Computed properties of Rb2KIrCl6 (I4/m)

Rb2KIrCl6 was derived from Rb2NaIrCl6 (I4/m) by replacing Na by K.

Method
The geometry is from PBEsol (our DFT code, 420 eV cutoff) under symmetry constraints. Values from the hybrid HSE06 (our DFT code) and the machine-learned potential PET-MAD-S 1.6 follow a separate relaxation.

Computing times, on virtual CPUs of a shared Intel Xeon server
Method | k-points | One run
PBEsol (our DFT code) | 5×5×5 | 60 s on 1 CPU
rMS-RPBEl (VASP) | 5×5×5 | not given
r2SCAN (our DFT code) | 5×5×5 | 2 min on 1 CPU
HSE06 (our DFT code) | 3×3×3 | 2.8 min on 1 CPU
PET-MAD-S 1.6 | n/a | under 1 s on 1 CPU
One run is the wall time to compute the 10-atom cell from scratch, at fixed geometry with those k-points, plus any analysis of its bands, orbitals and charges, which differs between methods. Semilocal runs correct the energies, forces and stresses of HSE06 (our DFT code) for a coarse k-mesh, and a single run's time leaves them out.

Spin-orbit coupling is left out of the properties listed below, though the crystal holds Ir. The HSE06 k-mesh is coarse, which can put its gap about 0.05 eV off.

Properties
Property | PBEsol | HSE06 | PET-MAD-S 1.6
Band gap (eV) | 1.97 | 3.60 | n/a
Formation energy (eV/atom) | −1.448 | −1.554 | −1.674
Volume per atom (Å³) | 28.32 | 29.71 | 29.00
Mean static permittivity | 7.1 | n/a | n/a
Harmonic-mean electron mass (m_e) | 0.937 | 0.927 | n/a
Mean electronic permittivity | 3.06 | n/a | n/a

In PBEsol the gap is nearly direct; the valence edge is mainly Ir d and Cl p; the conduction edge is mainly Ir d and Cl p. rMS-RPBEl in the program VASP disagrees on the volume per atom, giving 32.54 Å³. Local-orbital LDA in the program SIESTA disagrees on the volume per atom, giving 25.95 Å³.

Stability
At 0 K, PBEsol finds it unstable against strain.

Structure
The crystal is tetragonal (I4/m). Its primitive cell in POSCAR format:
Rb2KIrCl6
1.0
-3.6464 3.6464 5.3241
3.6464 -3.6464 5.3241
3.6464 3.6464 -5.3241
K Cl Rb Ir
1 6 2 1
Direct
0 0 0
0.2802 0.2802 0
0.7198 0.7198 0
0.3396 0.2228 0.5625
0.6604 0.7772 0.4375
0.2228 0.6604 0.8832
0.7772 0.3396 0.1168
0.75 0.25 0.5
0.25 0.75 0.5
0.5 0.5 0